Relaxed structures: MoTe2

A uniaxial stress strained a sheet of MoTe2 along a shortest lattice vector. Positive strain is tensile. The atoms and the rest of the lattice relaxed, so that the only stress is the imposed one.

A sheet of MoTe2, +1.5% uniaxial strain along a shortest lattice vector, relaxed in PBE (ABINIT):
6
Lattice="3.5404 0 0 0 6.3328 0 0 0 17.1122" pbc="T T F"
Te 2.655 0.508 6.481
Te 0.885 3.629 7.087
Mo 0.885 1.135 8.45
Mo 2.655 5.197 8.662
Te 2.655 2.704 10.025
Te 0.885 5.825 10.631

A sheet of MoTe2, +3% uniaxial strain along a shortest lattice vector, relaxed in PBE (ABINIT):
6
Lattice="3.5927 0 0 0 6.3106 0 0 0 17.1122" pbc="T T F"
Te 2.695 0.512 6.487
Te 0.898 3.629 7.099
Mo 0.898 1.129 8.444
Mo 2.695 5.182 8.668
Te 2.695 2.682 10.013
Te 0.898 5.798 10.625

A sheet of MoTe2, +6% uniaxial strain along a shortest lattice vector, relaxed in PBE (ABINIT):
6
Lattice="3.6973 0 0 0 6.2647 0 0 0 17.1122" pbc="T T F"
Te 2.773 0.525 6.5
Te 0.924 3.625 7.121
Mo 0.924 1.114 8.433
Mo 2.773 5.151 8.679
Te 2.773 2.64 9.992
Te 0.924 5.74 10.613

A sheet of MoTe2, +6% uniaxial strain along a shortest lattice vector, other dimensions held, relaxed in PBE (ABINIT):
6
Lattice="3.6973 0 0 0 6.3608 0 0 0 17.1122" pbc="T T F"
Te 2.773 0.524 6.509
Te 0.924 3.673 7.134
Mo 0.924 1.132 8.435
Mo 2.773 5.229 8.678
Te 2.773 2.687 9.978
Te 0.924 5.836 10.603
